Na2HgSnS2Te2 (Fmm2)

This crystal was modelled from Ag2HgSnS2Te2 (Fmm2) by replacing Ag by Na.

Structure relaxed by r2SCAN in the program VASP. Also run on that structure: the hybrid HSE06 (VASP). Relaxed separately: PBEsol (VASP).

Computing times, on virtual CPUs of a shared Intel Xeon server
Method | k-points | One run
r2SCAN (VASP) | 7×7×7 | not given
r2SCAN (GPAW) | 7×7×7 | 6.5 min on 8 CPUs
PBEsol (VASP) | 7×7×7 | not given
TASK (VASP) | 7×7×7 | not given
HSE06 (VASP) | 4×4×4 | not given
One run is the wall time to compute the 8-atom cell from scratch, at fixed geometry with those k-points, plus any analysis of its bands, orbitals and charges, which differs between methods.

Spin-orbit coupling is left out of the properties listed below, though the crystal holds Hg and Te. The formation energy's elemental references include the S8 molecule. The density of states is a broadened average over interpolated bands, and can be 20% or more from the value at the Fermi level itself.

The crystal is orthorhombic (Fmm2). Its primitive cell in JSON:
{"lattice_angstrom": [[0.0, 4.5003, 6.8627], [4.1961, 0.0, 6.8627], [4.1961, 4.5003, 0.0]], "species": ["S", "S", "Na", "Na", "Sn", "Te", "Te", "Hg"], "fractional": [[0.6213, 0.1539, 0.3787], [0.1539, 0.6213, 0.8461], [0.4973, 0.4973, 0.0027], [0.9973, 0.9973, 0.5027], [0.2832, 0.2832, 0.7168], [0.4034, 0.9199, 0.0801], [0.9199, 0.4034, 0.5966], [0.776, 0.776, 0.224]]}

At 0 K, the machine-learned potential PET-MAD-S 1.6 finds no imaginary vibration in a supercell of 64 atoms.

Property | r2SCAN | HSE06 | PBEsol
Band gap (eV) | 0.23 | 0.72 | 0.00
Formation energy (eV/atom) | −0.633 | n/a | −0.488
Volume per atom (Å³) | 32.40 | n/a | 31.86
Density of states at E_F (states/eV per atom) | n/a | n/a | 0.10